Relaxed structures: Ca2Au2AsP

Shear strain was applied to Ca2Au2AsP between [0001] and [11-20]. The strain is the decrease of the right angle between them, in hundredths of a radian. Only the atoms relaxed in the strained cells.

Ca2Au2AsP (P3m1), relaxed in SG4 (VASP):
{"group": "P3m1", "cell": {"a": 4.313, "c": 7.809}, "sites": [["As", "1a", 0, 0, 0.2419], ["Au", "1a", 0, 0, 0.7356], ["Au", "1c", "2/3", "1/3", 0.2338], ["Ca", "1b", "1/3", "2/3", 0.4921], ["Ca", "1b", "1/3", "2/3", 0.9822], ["P", "1c", "2/3", "1/3", 0.7399]]}

Ca2Au2AsP (P3m1), relaxed in vdW-DF-cx (VASP):
{"group": "P3m1", "cell": {"a": 4.341, "c": 7.781}, "sites": [["As", "1a", 0, 0, 0.2437], ["Au", "1a", 0, 0, 0.735], ["Au", "1c", "2/3", "1/3", 0.232], ["Ca", "1b", "1/3", "2/3", 0.4919], ["Ca", "1b", "1/3", "2/3", 0.9822], ["P", "1c", "2/3", "1/3", 0.7406]]}

Ca2Au2AsP (P3m1), relaxed in CAM-B3LYP (our DFT code):
{"group": "P3m1", "cell": {"a": 4.35, "c": 8.01}, "sites": [["As", "1a", 0, 0, 0.2451], ["Au", "1a", 0, 0, 0.7355], ["Au", "1c", "2/3", "1/3", 0.2304], ["Ca", "1b", "1/3", "2/3", 0.4883], ["Ca", "1b", "1/3", "2/3", 0.985], ["P", "1c", "2/3", "1/3", 0.741]]}

Ca2Au2AsP (P3m1), +1.8% shear strain between [0001] and [11-20], relaxed in PBEsol (our DFT code):
6
Lattice="0.0194 2.1569 -3.7359 0.0194 2.1569 3.7359 7.8262 0.0705 0" pbc="T T T"
As 1.92 2.174 -1.245
Au 5.773 2.209 -1.246
Ca 3.85 0.034 0
Ca 7.687 0.069 0
Au 1.842 2.174 1.246
P 5.813 2.209 1.245

Ca2Au2AsP (P3m1), +1.8% shear strain between [0001] and [11-20], relaxed in SG4 (VASP):
6
Lattice="0.0194 2.1565 -3.7352 0.0194 2.1565 3.7352 7.8092 0.0705 0" pbc="T T T"
As 1.907 2.174 -1.245
Au 5.764 2.208 -1.246
Ca 3.843 0.034 0
Ca 7.67 0.069 0
Au 1.846 2.173 1.246
P 5.797 2.209 1.245

Ca2Au2AsP (P3m1), +1.8% shear strain between [0001] and [11-20], relaxed in vdW-DF-cx (VASP):
6
Lattice="0.0193 2.1703 -3.759 0.0193 2.1703 3.759 7.7793 0.0709 0" pbc="T T T"
As 1.914 2.187 -1.253
Au 5.738 2.222 -1.254
Ca 3.827 0.035 0
Ca 7.641 0.07 0
Au 1.826 2.187 1.253
P 5.78 2.223 1.253

Ca2Au2AsP (P3m1), +1.8% shear strain between [0001] and [11-20], relaxed in CAM-B3LYP (our DFT code):
6
Lattice="0.0198 2.175 -3.7672 0.0198 2.175 3.7672 8.0097 0.0711 0" pbc="T T T"
As 1.98 2.191 -1.256
Au 5.912 2.229 -1.257
Ca 7.89 0.071 0
Ca 3.951 4.383 0
Au 1.868 2.192 1.257
P 5.954 2.228 1.256

Ca2Au2AsP (P3m1), +3.6% shear strain between [0001] and [11-20], relaxed in PBEsol (our DFT code):
6
Lattice="0.0388 2.1569 -3.7359 0.0388 2.1569 3.7359 7.8262 0.141 0" pbc="T T T"
Ca 3.889 2.226 -3.735
As 1.935 2.191 -1.245
Au 5.795 2.26 -1.247
Ca 7.687 0.139 0
Au 1.865 2.191 1.247
P 5.83 2.261 1.245

Ca2Au2AsP (P3m1), +3.6% shear strain between [0001] and [11-20], relaxed in SG4 (VASP):
6
Lattice="0.0387 2.1565 -3.7352 0.0387 2.1565 3.7352 7.8092 0.141 0" pbc="T T T"
Ca 3.882 2.225 -3.735
As 1.923 2.191 -1.245
Au 5.785 2.26 -1.247
Ca 7.67 0.139 0
Au 1.869 2.19 1.247
P 5.814 2.26 1.245

Ca2Au2AsP (P3m1), +3.6% shear strain between [0001] and [11-20], relaxed in vdW-DF-cx (VASP):
6
Lattice="0.0386 2.1703 -3.759 0.0386 2.1703 3.759 7.7793 0.1419 0" pbc="T T T"
Ca 3.866 2.239 -3.759
As 1.928 2.205 -1.253
Au 5.759 2.274 -1.255
Ca 7.641 0.14 0
Au 1.85 2.204 1.255
P 5.797 2.275 1.253

Ca2Au2AsP (P3m1), +3.6% shear strain between [0001] and [11-20], relaxed in CAM-B3LYP (our DFT code):
6
Lattice="0.0397 2.175 -3.7672 0.0397 2.175 3.7672 8.0097 0.1422 0" pbc="T T T"
As 1.992 2.208 -1.255
Au 5.935 2.281 -1.26
Ca 7.891 0.143 0
Ca 3.992 4.417 0.001
Au 1.896 2.208 1.26
P 5.969 2.28 1.255

Ca2Au2AsP (P3m1), +5.4% shear strain between [0001] and [11-20], relaxed in PBEsol (our DFT code):
6
Lattice="0.0582 2.1569 -3.7359 0.0582 2.1569 3.7359 7.8262 0.2115 0" pbc="T T T"
Ca 3.909 2.26 -3.735
As 1.948 2.208 -1.245
Au 5.817 2.312 -1.25
Ca 7.688 0.208 0
Au 1.89 2.208 1.249
P 5.846 2.313 1.245

Ca2Au2AsP (P3m1), +5.4% shear strain between [0001] and [11-20], relaxed in vdW-DF-cx (VASP):
6
Lattice="0.0578 2.1703 -3.759 0.0578 2.1703 3.759 7.7793 0.2128 0" pbc="T T T"
As 1.939 2.222 -1.252
Au 5.782 2.326 -1.258
Ca 7.642 0.21 0
Ca 3.943 4.444 0.001
Au 1.877 2.221 1.257
P 5.812 2.327 1.253

Ca2Au2AsP (P3m1), +5.4% shear strain between [0001] and [11-20], relaxed in CAM-B3LYP (our DFT code):
6
Lattice="0.0595 2.175 -3.7672 0.0595 2.175 3.7672 8.0097 0.2133 0" pbc="T T T"
As 2 2.225 -1.254
Au 5.958 2.334 -1.265
Ca 7.893 0.215 0
Ca 4.033 4.449 0.001
Au 1.927 2.225 1.263
P 5.983 2.332 1.255
